BaPtSe (P63/mmc)

BaPtSe was derived from BaPtTe (P63/mmc) by replacing Te by Se.

VASP relaxed the cell in r2SCAN, with PBE PAW potentials (Se, Ba_sv_GW, Pt), a 520 eV cutoff, Gaussian smearing of 0.1 eV. A copy was also relaxed with PBEsol (Quantum ESPRESSO) and the machine-learned potential PET-OMAD-S.

Computing times, on virtual CPUs of a shared Intel Xeon server
Method | k-points | One run
r2SCAN (VASP) | 10×10×4 | not given
r2SCAN (GPAW) | 10×10×4 | 2.7 min on 4 CPUs
PBEsol (Quantum ESPRESSO) | 10×10×4 | not given
mTASK (VASP) | 10×10×4 | not given
rSCAN (GPAW) | 10×10×4 | 9.9 min on 2 CPUs
HSEsol (VASP) | 6×6×3 | not given
HSE06 (VASP) | 10×10×4 | not given
PET-OMAD-S | n/a | under 1 s on 1 CPU
One run is the wall time to compute the 6-atom cell from scratch, at fixed geometry with those k-points, plus any analysis of its bands, orbitals and charges, which differs between methods. HSE06 (VASP) takes its exact exchange from every second k-point along each axis.

The crystal is hexagonal (P63/mmc). Its primitive cell in extended XYZ format, in Å:
6
Lattice="4.4764 0 0 -2.2382 3.8766 0 0 0 8.9069" pbc="T T T"
Se 0 2.584 6.68
Se 2.238 1.292 2.227
Ba 0 0 0
Ba 0 0 4.453
Pt 0 2.584 2.227
Pt 2.238 1.292 6.68

At 0 K, PBEsol finds no imaginary vibration at the zone centre.

Property | r2SCAN | PBEsol | PET-OMAD-S
Formation energy (eV/atom) | −1.332 | −1.148 | −1.140
Volume per atom (Å³) | 25.76 | 24.92 | 24.88
Bulk modulus (GPa) | n/a | 72 | 69
Shear modulus (GPa) | n/a | 29 | 30
Debye temperature from elasticity (K) | n/a | 204 | 206
Highest TO phonon at Γ (cm⁻¹) | n/a | 127 | 147

It has no band gap in r2SCAN. It has none in HSE06 either.